Computed properties of SrCaO2 (Pnma)

SrCaO2 was derived from BaCaO2 (P-6m2; itself made from BaO by substitution) by replacing Ba by Sr, then relaxing it anew from a structure of space group Pnma.

How was it computed?
The geometry is from PBEsol (Quantum ESPRESSO, 40 Ry cutoff) under symmetry constraints. Single-point runs followed with r2SCAN+D3(BJ) (VASP). Values from the machine-learned potential MACE-MPA-0 follow a separate relaxation.

Computing times, on virtual CPUs of a shared server
Method | k-points | One run
PBEsol (Quantum ESPRESSO) | 4×7×2 | 2.3 min on 4 CPUs
r2SCAN+D3(BJ) (VASP) | 4×7×2 | not given
MACE-MPA-0 | n/a | under 1 s on 1 CPU
One run is the wall time to compute the 16-atom cell from scratch, at fixed geometry with those k-points, plus any analysis of its bands, orbitals and charges, which differs between methods.

A machine-learned potential finds that this structure, once disturbed, distorts and gains at least 6 meV per atom.

Where are the atoms?
The crystal is orthorhombic (Pnma). Its primitive cell in extended XYZ format, in Å:
16
Lattice="6.0341 0 0 0 3.4839 0 0 0 11.7792" pbc="T T T"
O 4.454 0.871 0.087
O 1.437 0.871 5.802
O 0.878 0.871 8.892
O 3.895 0.871 8.777
O 2.139 2.613 3.002
O 5.156 2.613 2.887
O 1.58 2.613 11.692
O 4.597 2.613 5.977
Ca 2.436 0.871 10.514
Ca 5.453 0.871 7.155
Ca 0.581 2.613 4.624
Ca 3.598 2.613 1.266
Sr 0.547 0.871 1.66
Sr 3.564 0.871 4.229
Sr 5.487 2.613 10.119
Sr 2.47 2.613 7.55

What does the calculation predict?
Method | Band gap (eV) | Formation energy (eV/atom) | Volume per atom (Å³) | Bulk modulus (GPa)
PBEsol | 3.14 | −2.841 | 15.48 | n/a
MACE-MPA-0 | n/a | −2.875 | 16.27 | 84
r2SCAN+D3(BJ) | 3.72 | n/a | n/a | n/a

In PBEsol the gap is direct; the valence edge is mainly O p.

What is known of its stability?
At 0 K, MACE-MPA-0 finds no imaginary vibration in a supercell of 64 atoms. In PBEsol another structure, of space group P4/mmm, lies 57 meV/atom lower.